Relaxed structures: Mg2ScZn

One point defect at a time was put into Mg2ScZn: Zn-on-Mg antisite (12-fold site); Mg-on-Zn antisite. The perfect cell has 32 atoms. Its lattice was held, and the atoms relaxed.

A neutral Zn-on-Mg antisite (12-fold site) in Mg2ScZn (P4mm), 32-atom cell, relaxed in r2SCAN:
{"group": "I4mm", "cell": {"a": 8.955, "c": 16.268}, "sites": [["Mg", "2a", 0, 0, 0.8549], ["Mg", "4b", 0, 0.5, 0.3556], ["Mg", "8c", 0.2446, 0.2446, 0.3557], ["Mg", "8d", 0, 0.2451, 0.2185], ["Mg", "8d", 0, 0.2521, 0.7173], ["Sc", "8d", 0, 0.2464, 0.5001], ["Sc", "8d", 0, 0.2512, 0.9999], ["Zn", "2a", 0, 0, 0.1069], ["Zn", "2a", 0, 0, 0.3664], ["Zn", "2a", 0, 0, 0.6126], ["Zn", "4b", 0, 0.5, 0.1097], ["Zn", "8c", 0.2492, 0.2492, 0.1102]]}

A neutral Zn-on-Mg antisite (12-fold site) in Mg2ScZn (P4mm), 32-atom cell, relaxed in PBEsol:
{"group": "I4mm", "cell": {"a": 8.883, "c": 16.279}, "sites": [["Mg", "2a", 0, 0, 0.8562], ["Mg", "4b", 0, 0.5, 0.3569], ["Mg", "8c", 0.2437, 0.2437, 0.357], ["Mg", "8d", 0, 0.2454, 0.2181], ["Mg", "8d", 0, 0.2521, 0.7171], ["Sc", "8d", 0, 0.2464, 0.5003], ["Sc", "8d", 0, 0.2513, 0.9999], ["Zn", "2a", 0, 0, 0.106], ["Zn", "2a", 0, 0, 0.3684], ["Zn", "2a", 0, 0, 0.6116], ["Zn", "4b", 0, 0.5, 0.1084], ["Zn", "8c", 0.2492, 0.2492, 0.109]]}

A neutral Mg-on-Zn antisite in Mg2ScZn (P4mm), 32-atom cell, relaxed in r2SCAN:
{"group": "I4mm", "cell": {"a": 8.955, "c": 16.268}, "sites": [["Mg", "2a", 0, 0, 0.1177], ["Mg", "2a", 0, 0, 0.3532], ["Mg", "2a", 0, 0, 0.8561], ["Mg", "4b", 0, 0.5, 0.3565], ["Mg", "8c", 0.2498, 0.2498, 0.8557], ["Mg", "8d", 0, 0.2482, 0.7157], ["Mg", "8d", 0, 0.2609, 0.2216], ["Sc", "8d", 0, 0.2485, 0.5012], ["Sc", "8d", 0, 0.255, 0.998], ["Zn", "2a", 0, 0, 0.6102], ["Zn", "4b", 0, 0.5, 0.1096], ["Zn", "8c", 0.2445, 0.2445, 0.1101]]}

A neutral Mg-on-Zn antisite in Mg2ScZn (P4mm), 32-atom cell, relaxed in PBEsol:
{"group": "I4mm", "cell": {"a": 8.883, "c": 16.279}, "sites": [["Mg", "2a", 0, 0, 0.1159], ["Mg", "2a", 0, 0, 0.3548], ["Mg", "2a", 0, 0, 0.8576], ["Mg", "4b", 0, 0.5, 0.3576], ["Mg", "8c", 0.2498, 0.2498, 0.857], ["Mg", "8d", 0, 0.2481, 0.7154], ["Mg", "8d", 0, 0.2606, 0.2216], ["Sc", "8d", 0, 0.2485, 0.5013], ["Sc", "8d", 0, 0.2552, 0.9979], ["Zn", "2a", 0, 0, 0.6091], ["Zn", "4b", 0, 0.5, 0.1085], ["Zn", "8c", 0.2448, 0.2448, 0.1089]]}
